Crystal record: Ca2Ir4InGe3 (P-4m2)

The starting structure is a calculated one from the Alexandria database (agm004512313).

r2SCAN: meta-GGA DFT (our DFT code), gave the structure
HSE06: hybrid DFT (our DFT code), relaxed for itself
PBEsol: plane-wave DFT (our DFT code), relaxed for itself
MACE-MPA-0: machine-learned potential, relaxed for itself

Computing times, on virtual CPUs of a shared AMD EPYC server
Method | k-points | One run
r2SCAN (our DFT code) | 7×7×3 | 70 s on 1 CPU
r2SCAN (VASP) | 7×7×3 | not given
PBEsol (our DFT code) | 7×7×3 | 44 s on 1 CPU
OFR2 (VASP) | 7×7×3 | not given
r2SCAN+D3(BJ) (our DFT code) | 7×7×3 | 39 s on 1 CPU
HISS (our DFT code) | 7×7×3 | 60 s on 6 CPUs
HSE06 (our DFT code) | 7×7×3 | 62 s on 6 CPUs
MACE-MPA-0 | n/a | under 1 s on 1 CPU
One run is the wall time to compute the 10-atom cell from scratch, at fixed geometry with those k-points, plus any analysis of its bands, orbitals and charges, which differs between methods.

HSE06 tends to make a metal's bands too wide and its moments too large, so a GGA is often nearer to measurement. The density of states is a broadened average over interpolated bands, and can be 20% or more from the value at the Fermi level itself. The k-mesh alone can make changes of about 3% in the density of states, so its trend here is hardly resolved.

The crystal is tetragonal (P-4m2). Its primitive cell in extended XYZ format, in Å:
10
Lattice="0 2.9753 -2.9753 0 2.9753 2.9753 10.5513 0 0" pbc="T T T"
Ca 2.536 1.488 1.488
Ca 8.015 1.488 -1.488
Ge 5.276 0 0
Ge 9.247 1.488 1.488
Ge 1.304 1.488 -1.488
In 5.276 2.975 0
Ir 0 0 0
Ir 0 2.975 0
Ir 6.818 1.488 1.488
Ir 3.733 1.488 -1.488

Property | r2SCAN | HSE06 | PBEsol | MACE-MPA-0
Formation energy (eV/atom) | −0.620 | −0.638 | −0.539 | −0.547
Volume per atom (Å³) | 18.68 | 18.62 | 18.44 | 19.06
Bulk modulus (GPa) | n/a | n/a | 142 | 118
Density of states at E_F (states/eV per atom) | 0.41 | 0.33 | 0.44 | n/a
Shear modulus (GPa) | n/a | n/a | 41 | 32
Debye temperature from elasticity (K) | n/a | n/a | 248 | 220
Highest phonon at Γ (cm⁻¹) | n/a | n/a | 284 | 239

It has no band gap in r2SCAN. It has none in HISS or HSE06 either.

At 0 K, PBEsol finds no imaginary vibration at the zone centre, though MACE-MPA-0 finds a vibration that is very soft or unstable.